Relaxed structures: Ge2SiC

A uniaxial stress strained Ge2SiC along [001]. Positive strain is tensile. The atoms and the rest of the lattice relaxed, so that the only stress is the imposed one.

Ge2SiC (P-4m2), relaxed in PBE+D3 (CP2K):
{"group": "P-4m2", "cell": {"a": 3.594, "c": 5.191}, "sites": [["C", "1d", 0, 0, 0.5], ["Ge", "2g", 0, 0.5, 0.2878], ["Si", "1b", 0.5, 0.5, 0]]}

Ge2SiC (P-4m2), -1% uniaxial strain along [001], relaxed in r2SCAN (VASP):
{"group": "P-4m2", "cell": {"a": 3.579, "c": 5.095}, "sites": [["C", "1d", 0, 0, 0.5], ["Ge", "2g", 0, 0.5, 0.2881], ["Si", "1b", 0.5, 0.5, 0]]}

Ge2SiC (P-4m2), -1% uniaxial strain along [001], relaxed in PBEsol (Quantum ESPRESSO):
{"group": "P-4m2", "cell": {"a": 3.567, "c": 5.094}, "sites": [["C", "1d", 0, 0, 0.5], ["Ge", "2g", 0, 0.5, 0.2902], ["Si", "1b", 0.5, 0.5, 0]]}

Ge2SiC (P-4m2), -1% uniaxial strain along [001], relaxed in PBE+D3 (CP2K):
{"group": "P-4m2", "cell": {"a": 3.604, "c": 5.139}, "sites": [["C", "1d", 0, 0, 0.5], ["Ge", "2g", 0, 0.5, 0.2879], ["Si", "1b", 0.5, 0.5, 0]]}

Ge2SiC (P-4m2), -2% uniaxial strain along [001], relaxed in r2SCAN (VASP):
{"group": "P-4m2", "cell": {"a": 3.59, "c": 5.044}, "sites": [["C", "1d", 0, 0, 0.5], ["Ge", "2g", 0, 0.5, 0.2882], ["Si", "1b", 0.5, 0.5, 0]]}

Ge2SiC (P-4m2), -2% uniaxial strain along [001], relaxed in PBEsol (Quantum ESPRESSO):
{"group": "P-4m2", "cell": {"a": 3.577, "c": 5.042}, "sites": [["C", "1d", 0, 0, 0.5], ["Ge", "2g", 0, 0.5, 0.2903], ["Si", "1b", 0.5, 0.5, 0]]}

Ge2SiC (P-4m2), -2% uniaxial strain along [001], relaxed in PBE+D3 (CP2K):
{"group": "P-4m2", "cell": {"a": 3.614, "c": 5.087}, "sites": [["C", "1d", 0, 0, 0.5], ["Ge", "2g", 0, 0.5, 0.288], ["Si", "1b", 0.5, 0.5, 0]]}

Ge2SiC (P-4m2), -3% uniaxial strain along [001], relaxed in r2SCAN (VASP):
{"group": "P-4m2", "cell": {"a": 3.6, "c": 4.992}, "sites": [["C", "1d", 0, 0, 0.5], ["Ge", "2g", 0, 0.5, 0.2884], ["Si", "1b", 0.5, 0.5, 0]]}

Ge2SiC (P-4m2), -3% uniaxial strain along [001], relaxed in PBEsol (Quantum ESPRESSO):
{"group": "P-4m2", "cell": {"a": 3.588, "c": 4.991}, "sites": [["C", "1d", 0, 0, 0.5], ["Ge", "2g", 0, 0.5, 0.2905], ["Si", "1b", 0.5, 0.5, 0]]}

Ge2SiC (P-4m2), -3% uniaxial strain along [001], relaxed in PBE+D3 (CP2K):
{"group": "P-4m2", "cell": {"a": 3.624, "c": 5.035}, "sites": [["C", "1d", 0, 0, 0.5], ["Ge", "2g", 0, 0.5, 0.2881], ["Si", "1b", 0.5, 0.5, 0]]}

Ge2SiC (P-4m2), -3% uniaxial strain along [001], other dimensions held, relaxed in r2SCAN (VASP):
{"group": "P-4m2", "cell": {"a": 3.57, "c": 4.992}, "sites": [["C", "1d", 0, 0, 0.5], ["Ge", "2g", 0, 0.5, 0.2889], ["Si", "1b", 0.5, 0.5, 0]]}

Ge2SiC (P-4m2), -3% uniaxial strain along [001], other dimensions held, relaxed in PBEsol (Quantum ESPRESSO):
{"group": "P-4m2", "cell": {"a": 3.557, "c": 4.991}, "sites": [["C", "1d", 0, 0, 0.5], ["Ge", "2g", 0, 0.5, 0.2909], ["Si", "1b", 0.5, 0.5, 0]]}

Ge2SiC (P-4m2), -3% uniaxial strain along [001], other dimensions held, relaxed in PBE+D3 (CP2K):
{"group": "P-4m2", "cell": {"a": 3.594, "c": 5.035}, "sites": [["C", "1d", 0, 0, 0.5], ["Ge", "2g", 0, 0.5, 0.2885], ["Si", "1b", 0.5, 0.5, 0]]}
